Relaxed structures: RuRhAl2

A uniaxial stress strained RuRhAl2 along [110]. Positive strain is tensile. The atoms and the rest of the lattice relaxed, so that the only stress is the imposed one.

RuRhAl2 (P4/mmm), relaxed in PBE:
{"group": "P4/mmm", "cell": {"a": 3.001, "c": 6.002}, "sites": [["Al", "2g", 0, 0, 0.2438], ["Rh", "1d", 0.5, 0.5, 0.5], ["Ru", "1c", 0.5, 0.5, 0]]}

RuRhAl2 (P4/mmm), -2% uniaxial strain along [110], relaxed in PBE:
{"group": "Cmmm", "cell": {"a": 4.159, "b": 4.264, "c": 6.039}, "sites": [["Al", "4k", 0, 0, 0.2441], ["Rh", "2c", 0, 0.5, 0.5], ["Ru", "2b", 0, 0.5, 0]]}

RuRhAl2 (P4/mmm), -1% uniaxial strain along [110], relaxed in PBE:
{"group": "Cmmm", "cell": {"a": 4.202, "b": 4.254, "c": 6.019}, "sites": [["Al", "4k", 0, 0, 0.244], ["Rh", "2c", 0, 0.5, 0.5], ["Ru", "2b", 0, 0.5, 0]]}

RuRhAl2 (P4/mmm), +1% uniaxial strain along [110], relaxed in PBE:
{"group": "Cmmm", "cell": {"a": 4.235, "b": 4.287, "c": 5.985}, "sites": [["Al", "4k", 0, 0, 0.2437], ["Rh", "2c", 0, 0.5, 0.5], ["Ru", "2b", 0, 0.5, 0]]}

RuRhAl2 (P4/mmm), +2% uniaxial strain along [110], relaxed in PBE:
{"group": "Cmmm", "cell": {"a": 4.226, "b": 4.329, "c": 5.971}, "sites": [["Al", "4k", 0, 0, 0.2436], ["Rh", "2c", 0, 0.5, 0.5], ["Ru", "2b", 0, 0.5, 0]]}

RuRhAl2 (P4/mmm), +2% uniaxial strain along [110], other dimensions held, relaxed in PBE:
{"group": "Cmmm", "cell": {"a": 4.244, "b": 4.329, "c": 6.002}, "sites": [["Al", "4k", 0, 0, 0.2435], ["Rh", "2c", 0, 0.5, 0.5], ["Ru", "2b", 0, 0.5, 0]]}
